Computed properties of Tl4SeS (R-3m)

Tl4SeS was derived from In2S (R-3m) by making a 2 + 2 superlattice of S and Se (0001) planes, then replacing In by Tl.

Method
We optimised the atoms and lattice with plane-wave PBEsol, keeping the symmetry. For comparison we relaxed it with the machine-learned potential MACE-MPA-0 and r2SCAN.

Computing times, on virtual CPUs of a shared Intel Xeon server
Method | k-points | One run
PBEsol | 8×8×8 | 2.9 min on 2 CPUs
r2SCAN | 8×8×8 | 80 s on 2 CPUs
HSE06 | 8×8×8 | 3 min on 16 CPUs
MACE-MPA-0 | n/a | under 1 s on 1 CPU
One run is the wall time to compute the 12-atom cell from scratch, at fixed geometry with those k-points, plus any analysis of its bands, orbitals and charges, which differs between methods.

The formation energy's elemental references include the S8 molecule.

Properties
Property | Method and value
Formation energy (eV/atom) | PBEsol gives −0.299, MACE-MPA-0 gives −0.371, r2SCAN gives −0.437
Volume per atom (Å³) | PBEsol gives 30.22, MACE-MPA-0 gives 34.73, r2SCAN gives 32.68
Bulk modulus (GPa) | MACE-MPA-0 gives 14

It has no band gap in PBEsol. It has none in HSE06 either.

Stability
At 0 K, MACE-MPA-0 finds no imaginary vibration in a supercell of 48 atoms.

Structure
Trigonal, R-3m (No. 166, hexagonal axes), with a = 4.234 Å, c = 70.087 Å
Se 6c (0, 0, 0.0419)
S 6c (0, 0, 0.4598)
Tl 6c (0, 0, 0.3156), 6c (0, 0, 0.1845), 6c (0, 0, 0.3999), 6c (0, 0, 0.1036)